Relaxed structures: HgZn4S2Te3

In HgZn4S2Te3, every Zn atom was replaced by Be, Mg, Mn or Cd. Each began in the structure of HgZn4S2Te3, and the atoms and the lattice relaxed within its symmetry.

HgMn4S2Te3 (R3m), spin-polarized, not the ground state, relaxed in PBEsol:
{"group": "R3m", "cell": {"a": 4.208, "c": 52.173}, "sites": [["Hg", "3a", 0, 0, 0.1017], ["Mn", "3a", 0, 0, 0.3034], ["Mn", "3a", 0, 0, 0.5085], ["Mn", "3a", 0, 0, 0.6915], ["Mn", "3a", 0, 0, 0.8962], ["S", "3a", 0, 0, 0.3486], ["S", "3a", 0, 0, 0.5535], ["Te", "3a", 0, 0, 0.1545], ["Te", "3a", 0, 0, 0.7431], ["Te", "3a", 0, 0, 0.9488]]}

HgMn4S2Te3 (R3m), held on the lattice of HgZn4S2Te3, spin-polarized, relaxed in r2SCAN:
{"group": "R3m", "cell": {"a": 4.179, "c": 51.731}, "sites": [["Hg", "3a", 0, 0, 0.8985], ["Mn", "3a", 0, 0, 0.1034], ["Mn", "3a", 0, 0, 0.3081], ["Mn", "3a", 0, 0, 0.4921], ["Mn", "3a", 0, 0, 0.6966], ["S", "3a", 0, 0, 0.4465], ["S", "3a", 0, 0, 0.6508], ["Te", "3a", 0, 0, 0.0513], ["Te", "3a", 0, 0, 0.2565], ["Te", "3a", 0, 0, 0.8462]]}

HgMn4S2Te3 (R3m), held on the lattice of HgZn4S2Te3, spin-polarized, relaxed in PBEsol:
{"group": "R3m", "cell": {"a": 4.145, "c": 51.368}, "sites": [["Hg", "3a", 0, 0, 0.102], ["Mn", "3a", 0, 0, 0.3034], ["Mn", "3a", 0, 0, 0.5094], ["Mn", "3a", 0, 0, 0.6904], ["Mn", "3a", 0, 0, 0.8958], ["S", "3a", 0, 0, 0.3486], ["S", "3a", 0, 0, 0.5544], ["Te", "3a", 0, 0, 0.1551], ["Te", "3a", 0, 0, 0.7422], ["Te", "3a", 0, 0, 0.9487]]}
